Relaxed structures: Fe3Co3Ga2C

Hydrostatic pressure was applied to Fe3Co3Ga2C. The atoms and the lattice relaxed at each pressure.

Fe3Co3Ga2C (P4mm), spin-polarized, relaxed in PBE (Quantum ESPRESSO):
{"group": "P4mm", "cell": {"a": 3.753, "c": 7.142}, "sites": [["C", "1b", 0.5, 0.5, 0.0035], ["Co", "1b", 0.5, 0.5, 0.2669], ["Co", "2c", 0, 0.5, 0.9998], ["Fe", "1b", 0.5, 0.5, 0.734], ["Fe", "2c", 0, 0.5, 0.4995], ["Ga", "1a", 0, 0, 0.2448], ["Ga", "1a", 0, 0, 0.7522]]}

Fe3Co3Ga2C (P4mm), at 1.5 GPa, spin-polarized, relaxed in PBE (Quantum ESPRESSO):
{"group": "P4mm", "cell": {"a": 3.741, "c": 7.125}, "sites": [["C", "1b", 0.5, 0.5, 0.0033], ["Co", "1b", 0.5, 0.5, 0.2669], ["Co", "2c", 0, 0.5, 0.9998], ["Fe", "1b", 0.5, 0.5, 0.7339], ["Fe", "2c", 0, 0.5, 0.4996], ["Ga", "1a", 0, 0, 0.2452], ["Ga", "1a", 0, 0, 0.752]]}

Fe3Co3Ga2C (P4mm), at 3 GPa, spin-polarized, relaxed in PBE (Quantum ESPRESSO):
{"group": "P4mm", "cell": {"a": 3.731, "c": 7.108}, "sites": [["C", "1b", 0.5, 0.5, 0.0032], ["Co", "1b", 0.5, 0.5, 0.2669], ["Co", "2c", 0, 0.5, 0.9997], ["Fe", "1b", 0.5, 0.5, 0.7338], ["Fe", "2c", 0, 0.5, 0.4997], ["Ga", "1a", 0, 0, 0.2455], ["Ga", "1a", 0, 0, 0.7519]]}

Fe3Co3Ga2C (P4mm), at 4.5 GPa, spin-polarized, relaxed in PBE (Quantum ESPRESSO):
{"group": "P4mm", "cell": {"a": 3.721, "c": 7.093}, "sites": [["C", "1b", 0.5, 0.5, 0.003], ["Co", "1b", 0.5, 0.5, 0.2668], ["Co", "2c", 0, 0.5, 0.9996], ["Fe", "1b", 0.5, 0.5, 0.7337], ["Fe", "2c", 0, 0.5, 0.4999], ["Ga", "1a", 0, 0, 0.2458], ["Ga", "1a", 0, 0, 0.7518]]}

Fe3Co3Ga2C (P4mm), at 6 GPa, spin-polarized, relaxed in PBE (Quantum ESPRESSO):
{"group": "P4mm", "cell": {"a": 3.71, "c": 7.086}, "sites": [["C", "1b", 0.5, 0.5, 0.0029], ["Co", "1b", 0.5, 0.5, 0.2665], ["Co", "2c", 0, 0.5, 0.9996], ["Fe", "1b", 0.5, 0.5, 0.7339], ["Fe", "2c", 0, 0.5, 0.4999], ["Ga", "1a", 0, 0, 0.2463], ["Ga", "1a", 0, 0, 0.7515]]}
